La3Rh3SnSb2 (Amm2)

This crystal was built from LaRhSn (P-62m) by replacing 66.7% of the Sn by Sb in an ordered pattern.

PBEsol: plane-wave DFT (VASP), gave the structure
MACE-MPA-0: machine-learned potential, relaxed for itself
r2SCAN: meta-GGA DFT (VASP), at the PBEsol geometry

Computing times, on virtual CPUs of a shared server
Method | k-points | One run
PBEsol (VASP) | 5×5×7 | 3.7 min on 2 CPUs
r2SCAN (VASP) | 5×5×7 | 3.5 min on 4 CPUs
MACE-MPA-0 | n/a | under 1 s on 1 CPU
One run is the wall time to compute the 9-atom cell from scratch, at fixed geometry with those k-points, plus any analysis of its bands, orbitals and charges, which differs between methods.

The density of states is a broadened average over interpolated bands, and can be 20% or more from the value at the Fermi level itself.

The crystal is orthorhombic, Amm2 (No. 38), with a = 4.106 Å, b = 12.996 Å, c = 7.491 Å. Its sites are Rh 4e (1/2, 0.3326, 0.001), 2a (0, 0, 0.994); Sb 4e (1/2, 0.3734, 0.376); Sn 2b (1/2, 0, 0.252); La 4d (0, 0.2069, 0.208), 2a (0, 0, 0.584).

At 0 K, MACE-MPA-0 finds no imaginary vibration in a supercell of 18 atoms. Its PBEsol energy of mixing from LaRhSn and LaRhSb in the P-62m structure is −22 meV/atom.

Method | Formation energy (eV/atom) | Volume per atom (Å³) | Bulk modulus (GPa) | Density of states within 0.4 eV of E_F (states/eV per atom)
PBEsol | −0.972 | 22.21 | n/a | 0.37
MACE-MPA-0 | −0.957 | 23.27 | 91 | n/a
r2SCAN | n/a | n/a | n/a | 0.32

It has no band gap in PBEsol. PBEsol in the program GPAW has no result, as it didn't converge within the allowed steps. LDA in the program GPAW has no result, as it didn't converge within the allowed steps.